Crystal record: Mn3Nb4O13 (Cm)

The starting structure is that of Pb3Nb4O13 (R3m), with Pb replaced by Mn.

Method
VASP relaxed the atoms and the lattice in PBE+U, with PBE PAW potentials (O, Mn_pv, Nb_pv), a 520 eV cutoff, Gaussian smearing of 0.05 eV, U = 3.9 eV on Mn d and 4×4×4 k-points along the computed cell's own vectors. r2SCAN was run once at that geometry, with no U, from the same starting spins. The spins are collinear and spin–orbit coupling is left out, so no moment has an orbital part. An atom's moment is the part within a sphere round it, so the atoms' moments needn't add up to the cell's. In a test, such moments on V to Ni lay typically 0.2 to 0.4 μB from measured ordered moments. In a test, a search of spin orders like the one below ended with antiparallel spins for three in four known antiferromagnets, and with parallel ones for seven in eight ferromagnets.

Computing times, on virtual CPUs of a shared server
Method | k-points | Work | Runs | Total CPU time
PBE+U (VASP) | 4×4×4 | 1 cell of 20 atoms, relaxed | 16 | 8.3 h
r2SCAN (VASP) | 4×4×4 | 1 cell of 20 atoms, fixed geometry | 1 | 81 min
A total includes any relaxation, mostly from another method's geometry, and further runs for band edges, spin states, other properties or references, whose cells and meshes can differ.

A machine-learned potential finds that the relaxed structure, once disturbed, distorts and gains about 23 meV per atom or more. The PBE+U formation energy is against the pure elements, each relaxed by the same method but with no U on Mn. It includes the fitted corrections of Wang et al. (2021) that the Materials Project uses: −0.687 eV for each O and −1.668 eV for each Mn. In a test on known compounds, such values lay typically 0.05 eV per atom from measured enthalpies, and over 0.18 in one case of ten. It doesn't show whether the crystal is stable against other compounds.

Results
Net spin moment of the 20-atom cell: PBE+U gives 5.00 μB, r2SCAN gives 5.00 μB
Formation energy: PBE+U gives −2.619 eV/atom
Volume: PBE+U gives 15.29 Å³ per atom

In PBE+U the state given has antiparallel spins that don't cancel, and a gap at the computed k-points. Its spins started with sizes of 5 μB on Mn. The crystal was first relaxed from a start with parallel spins, and one other pattern of signs was then tried at that geometry. That lay 21 meV per atom of Mn below the first state, so it was relaxed in its turn and is the one given. The first had parallel spins, with a net moment of 15.00 μB for this cell. An order that wasn't tried may lie lower. The relaxation kept the symmetry of the atoms and their starting spins. Any distortions of under 0.02 Å were then averaged out. The crystal started in the space group R3m and ended in Cm. That change may belong to this one state at 0 K, and need not be seen in a sample.

Structure
The crystal is monoclinic (Cm). Its 20-atom cell in extended XYZ format, in Å:
20
Lattice="3.7624 2.4278 6.4267 -3.7624 2.4278 6.4267 0 -4.0072 6.1358" pbc="T T T"
O -1.49 -0.493 8.506
O 1.36 1.116 6.223
O 1.49 -0.493 8.506
O -1.36 1.116 6.223
O 0 -1.199 6.068
O 0 2.089 8.548
O 1.575 1.62 10.63
O -1.46 -0.147 13.315
O -1.575 1.62 10.63
O 1.46 -0.147 13.315
O 0 2.208 13.148
O 0 -0.755 10.94
O 0 0.524 16.254
Mn -1.496 3.477 9.355
Mn 1.496 3.477 9.355
Mn 0 2.157 15.221
Nb 0 0.284 9.337
Nb 1.86 1.615 12.5
Nb -1.86 1.615 12.5
Nb 0 2.413 6.516

Spin moments in μB, in the same order of atoms:
PBE+U: 0.00 0.00 0.00 0.00 0.00 0.04 0.00 0.00 0.00 0.00 −0.01 0.00 0.05 4.57 4.57 −4.54 0.00 0.02 0.02 0.02
r2SCAN: −0.01 0.00 −0.01 0.00 0.00 0.06 0.00 0.02 0.00 0.02 −0.02 0.00 0.07 4.47 4.47 −4.42 −0.01 0.02 0.02 0.02